BaCu3In (I4mm)

BaCu3In was built from BaAg3In (I4mm) by replacing Ag by Cu.

VASP relaxed the cell in r2SCAN, with PBE PAW potentials (Cu, In_d, Ba_sv_GW), a 520 eV cutoff, Gaussian smearing of 0.1 eV. A copy was also relaxed with PBEsol (VASP) and the machine-learned potential PET-OMat-S.

Computing times, on virtual CPUs of a shared Intel Xeon server
Method | k-points | One run
r2SCAN (VASP) | 11×11×11 | not given
r2SCAN (GPAW) | 11×11×11 | 2.7 min on 8 CPUs
PBEsol (VASP) | 11×11×11 | not given
SCAN+rVV10 (VASP) | 11×11×11 | not given
PET-OMat-S | n/a | under 1 s on 1 CPU
One run is the wall time to compute the 5-atom cell from scratch, at fixed geometry with those k-points, plus any analysis of its bands, orbitals and charges, which differs between methods.

A machine-learned potential finds that this structure, once disturbed, distorts and gains at least 33 meV per atom. The density of states is a broadened average over interpolated bands, and can be 20% or more from the value at the Fermi level itself.

The crystal is tetragonal (I4mm). Its primitive cell in POSCAR format:
BaCu3In
1.0
-2.3524 2.3524 4.8405
2.3524 -2.3524 4.8405
2.3524 2.3524 -4.8405
Cu In Ba
3 1 1
Direct
0.3494 0.3494 0
0.758 0.258 0.5
0.258 0.758 0.5
0.6325 0.6325 0
0.9997 0.9997 0

Property | Method and value
Formation energy (eV/atom) | r2SCAN gives −0.047, PBEsol gives −0.015, PET-OMat-S gives −0.043
Volume per atom (Å³) | r2SCAN gives 21.43, PBEsol gives 20.70, PET-OMat-S gives 21.95
Density of states within 0.4 eV of E_F (states/eV per atom) | r2SCAN gives 0.45, PBEsol gives 0.48

It has no band gap in r2SCAN.

At 0 K, PET-OMat-S finds it unstable, with imaginary vibration at the zone centre (down to 26i cm⁻¹).